Relaxed structures: Cs4InNbBr12

A uniaxial stress strained Cs4InNbBr12 along [11-20]. Positive strain is tensile. Indices refer to the conventional cell of the ordered crystal (R-3m). The atoms and the rest of the lattice relaxed, so that the only stress is the imposed one.

Cs4InNbBr12 (R-3m), -0.8% uniaxial strain along [11-20], relaxed in PBE (VASP):
{"group": "C2/m", "cell": {"a": 13.889, "b": 7.933, "c": 13.92, "beta": 109.6}, "sites": [["Br", "4i", 0.1125, 0.5, 0.3882], ["Br", "4i", 0.119, 0, 0.8782], ["Br", "8j", 0.1124, 0.2729, 0.612], ["Br", "8j", 0.1207, 0.2415, 0.1221], ["Cs", "4i", 0.1132, 0, 0.3383], ["Cs", "4i", 0.1355, 0.5, 0.9057], ["In", "2a", 0, 0, 0], ["Nb", "2d", 0, 0.5, 0.5]]}

Cs4InNbBr12 (R-3m), +0.8% uniaxial strain along [11-20], relaxed in PBE (VASP):
{"group": "C2/m", "cell": {"a": 13.818, "b": 8.061, "c": 13.834, "beta": 109.28}, "sites": [["Br", "4i", 0.1133, 0.5, 0.3875], ["Br", "4i", 0.1195, 0, 0.8774], ["Br", "8j", 0.1125, 0.2763, 0.6123], ["Br", "8j", 0.1208, 0.2386, 0.1222], ["Cs", "4i", 0.1128, 0, 0.3394], ["Cs", "4i", 0.1353, 0.5, 0.9063], ["In", "2a", 0, 0, 0], ["Nb", "2d", 0, 0.5, 0.5]]}

Cs4InNbBr12 (R-3m), +1.6% uniaxial strain along [11-20], relaxed in PBE (VASP):
{"group": "C2/m", "cell": {"a": 13.782, "b": 8.125, "c": 13.792, "beta": 109.11}, "sites": [["Br", "4i", 0.1138, 0.5, 0.3873], ["Br", "4i", 0.1197, 0, 0.877], ["Br", "8j", 0.1125, 0.278, 0.6125], ["Br", "8j", 0.1209, 0.2372, 0.1221], ["Cs", "4i", 0.1126, 0, 0.3398], ["Cs", "4i", 0.1352, 0.5, 0.9066], ["In", "2a", 0, 0, 0], ["Nb", "2d", 0, 0.5, 0.5]]}

Cs4InNbBr12 (R-3m), +1.6% uniaxial strain along [11-20], other dimensions held, relaxed in PBE (VASP):
{"group": "C2/m", "cell": {"a": 13.851, "b": 8.125, "c": 13.88, "beta": 109.43}, "sites": [["Br", "4i", 0.1131, 0.5, 0.3882], ["Br", "4i", 0.1191, 0, 0.8779], ["Br", "8j", 0.1123, 0.278, 0.6123], ["Br", "8j", 0.1208, 0.2371, 0.1219], ["Cs", "4i", 0.1127, 0, 0.3385], ["Cs", "4i", 0.1351, 0.5, 0.9075], ["In", "2a", 0, 0, 0], ["Nb", "2d", 0, 0.5, 0.5]]}
